Relaxed structures: IrPtO4

In IrPtO4, one O atom in 16 (next to 1 Ir and 2 Pt) was replaced by N, F or Cl. All runs used one cell of 24 atoms, in which the atoms and the lattice relaxed.

N substituting for O (next to 1 Ir and 2 Pt) in IrPtO4 (Cmmm), 1 in 16, relaxed in PBEsol (VASP):
{"group": "Fmm2", "cell": {"a": 6.351, "b": 12.757, "c": 12.728}, "sites": [["Ir", "4a", 0, 0, 0.5066], ["Ir", "4a", 0, 0, 0.9996], ["Ir", "8c", 0, 0.2496, 0.2509], ["N", "4a", 0, 0, 0.6522], ["O", "4a", 0, 0, 0.1526], ["O", "4a", 0, 0, 0.3483], ["O", "4a", 0, 0, 0.8458], ["O", "8c", 0, 0.2476, 0.5972], ["O", "8c", 0, 0.249, 0.404], ["O", "16e", 0.2493, 0.1556, 0.7503], ["O", "16e", 0.2497, 0.0948, 0.9979], ["Pt", "8b", 0.25, 0.25, 0.0006], ["Pt", "8d", 0.2468, 0, 0.7482]]}

F substituting for O (next to 1 Ir and 2 Pt) in IrPtO4 (Cmmm), 1 in 16, relaxed in PBEsol (VASP):
{"group": "Fmm2", "cell": {"a": 6.412, "b": 12.652, "c": 12.905}, "sites": [["F", "4a", 0, 0, 0.1492], ["Ir", "4a", 0, 0, 0.5003], ["Ir", "4a", 0, 0, 0.9927], ["Ir", "8c", 0, 0.2499, 0.2502], ["O", "4a", 0, 0, 0.3473], ["O", "4a", 0, 0, 0.654], ["O", "4a", 0, 0, 0.8465], ["O", "8c", 0, 0.2418, 0.0968], ["O", "8c", 0, 0.2422, 0.9033], ["O", "16e", 0.2493, 0.1557, 0.75], ["O", "16e", 0.2496, 0.094, 0.501], ["Pt", "8b", 0.25, 0.25, 0.4999], ["Pt", "8d", 0.2468, 0, 0.7527]]}

Cl substituting for O (next to 1 Ir and 2 Pt) in IrPtO4 (Cmmm), 1 in 16, relaxed in PBEsol (VASP):
{"group": "Fmm2", "cell": {"a": 6.451, "b": 12.673, "c": 13.197}, "sites": [["Cl", "4a", 0, 0, 0.1509], ["Ir", "4a", 0, 0, 0.5002], ["Ir", "4a", 0, 0, 0.9889], ["Ir", "8c", 0, 0.2492, 0.2516], ["O", "4a", 0, 0, 0.3513], ["O", "4a", 0, 0, 0.6528], ["O", "4a", 0, 0, 0.8452], ["O", "8c", 0, 0.2423, 0.9034], ["O", "8c", 0, 0.243, 0.0978], ["O", "16e", 0.2466, 0.1566, 0.7536], ["O", "16e", 0.2472, 0.0944, 0.4951], ["Pt", "8b", 0.25, 0.25, 0.4996], ["Pt", "8d", 0.2401, 0, 0.7555]]}
